Relaxed structures: IrCoNi2Al4

The Co and Ni atoms of IrCoNi2Al4 were arranged in different patterns on the sites that they share. All patterns used one cell of 16 atoms with 6 of these sites, and the atoms and the lattice relaxed.

IrCoNi2Al4 (Pmm2), relaxed in r2SCAN (VASP):
{"group": "Pmm2", "cell": {"a": 2.88, "b": 4.108, "c": 8.208}, "sites": [["Al", "1a", 0, 0, 0.0098], ["Al", "1a", 0, 0, 0.4923], ["Al", "1b", 0, 0.5, 0.2516], ["Al", "1b", 0, 0.5, 0.7457], ["Co", "1d", 0.5, 0.5, 0.4966], ["Ir", "1c", 0.5, 0, 0.7509], ["Ni", "1c", 0.5, 0, 0.2534], ["Ni", "1d", 0.5, 0.5, 0.9997]]}

IrCoNi2Al4 (Pmmm), spin-polarized, relaxed in r2SCAN (VASP):
{"group": "Pmmm", "cell": {"a": 2.931, "b": 4.088, "c": 8.162}, "sites": [["Al", "1f", 0.5, 0.5, 0], ["Al", "1h", 0.5, 0.5, 0.5], ["Al", "2s", 0.5, 0, 0.2398], ["Co", "1a", 0, 0, 0], ["Ir", "1c", 0, 0, 0.5], ["Ni", "2r", 0, 0.5, 0.2492]]}

IrCoNi2Al4 (Pmmm), spin-polarized, relaxed in PBEsol (VASP):
{"group": "Pmmm", "cell": {"a": 2.875, "b": 4.119, "c": 8.209}, "sites": [["Al", "1f", 0.5, 0.5, 0], ["Al", "1h", 0.5, 0.5, 0.5], ["Al", "2s", 0.5, 0, 0.2387], ["Co", "1a", 0, 0, 0], ["Ir", "1c", 0, 0, 0.5], ["Ni", "2r", 0, 0.5, 0.2482]]}

IrCoNi2Al4 (Cm), spin-polarized, relaxed in PBEsol (VASP):
{"group": "Cm", "cell": {"a": 8.226, "b": 5.761, "c": 9.166, "beta": 116.56}, "sites": [["Al", "4b", 0.004, 0.2515, 0.5082], ["Al", "4b", 0.125, 0.2486, 0.251], ["Al", "4b", 0.2439, 0.2514, 0.988], ["Al", "4b", 0.3741, 0.249, 0.7473], ["Co", "2a", 0.1229, 0.5, 0.7481], ["Co", "2a", 0.252, 0, 0.5015], ["Ir", "2a", 0.3721, 0, 0.2452], ["Ir", "2a", 0.375, 0.5, 0.2507], ["Ni", "2a", 0.0022, 0.5, 0.0006], ["Ni", "2a", 0.1268, 0, 0.7471], ["Ni", "2a", 0.248, 0.5, 0.5001], ["Ni", "2a", 0.4949, 0.5, 0.994]]}

IrCoNi2Al4 (Fmmm), relaxed in PBEsol (VASP):
{"group": "Fmmm", "cell": {"a": 5.75, "b": 8.235, "c": 16.407}, "sites": [["Al", "8d", 0.25, 0, 0.25], ["Al", "8g", 0.2482, 0, 0], ["Al", "16j", 0.25, 0.25, 0.1206], ["Co", "8i", 0, 0, 0.125], ["Ir", "8c", 0, 0.25, 0.25], ["Ni", "8h", 0, 0.2448, 0], ["Ni", "8i", 0, 0, 0.3768]]}
